Relaxed structures: BiPd

Biaxial strain was applied to BiPd in the (001) plane. Positive strain is tensile. The atoms and the rest of the lattice relaxed, so that the only stress is the imposed one.

BiPd (Cmc21), -0.5% biaxial strain in the (001) plane, relaxed in PBE (VASP):
{"group": "Cmc2_1", "cell": {"a": 8.879, "b": 7.284, "c": 10.834}, "sites": [["Bi", "4a", 0, 0.1213, 0.9929], ["Bi", "4a", 0, 0.3668, 0.4989], ["Bi", "8b", 0.2279, 0.3782, 0.7789], ["Pd", "4a", 0, 0.0869, 0.7213], ["Pd", "4a", 0, 0.3269, 0.2277], ["Pd", "8b", 0.2461, 0.3763, 0.0567]]}

BiPd (Cmc21), +0.5% biaxial strain in the (001) plane, relaxed in PBE (VASP):
{"group": "Cmc2_1", "cell": {"a": 8.968, "b": 7.357, "c": 10.704}, "sites": [["Bi", "4a", 0, 0.1214, 0.9929], ["Bi", "4a", 0, 0.3673, 0.5009], ["Bi", "8b", 0.2294, 0.3784, 0.7783], ["Pd", "4a", 0, 0.0878, 0.7207], ["Pd", "4a", 0, 0.327, 0.2279], ["Pd", "8b", 0.2461, 0.3759, 0.0565]]}

BiPd (Cmc21), +1% biaxial strain in the (001) plane, relaxed in PBE (VASP):
{"group": "Cmc2_1", "cell": {"a": 9.013, "b": 7.394, "c": 10.644}, "sites": [["Bi", "4a", 0, 0.1215, 0.993], ["Bi", "4a", 0, 0.3678, 0.5018], ["Bi", "8b", 0.2306, 0.3785, 0.778], ["Pd", "4a", 0, 0.0886, 0.7203], ["Pd", "4a", 0, 0.3275, 0.2279], ["Pd", "8b", 0.2462, 0.3755, 0.0565]]}

BiPd (Cmc21), +1% biaxial strain in the (001) plane, other dimensions held, relaxed in PBE (VASP):
{"group": "Cmc2_1", "cell": {"a": 9.013, "b": 7.394, "c": 10.768}, "sites": [["Bi", "4a", 0, 0.1217, 0.9935], ["Bi", "4a", 0, 0.3671, 0.5011], ["Bi", "8b", 0.23, 0.3785, 0.7777], ["Pd", "4a", 0, 0.0879, 0.7203], ["Pd", "4a", 0, 0.3265, 0.2277], ["Pd", "8b", 0.246, 0.3761, 0.057]]}
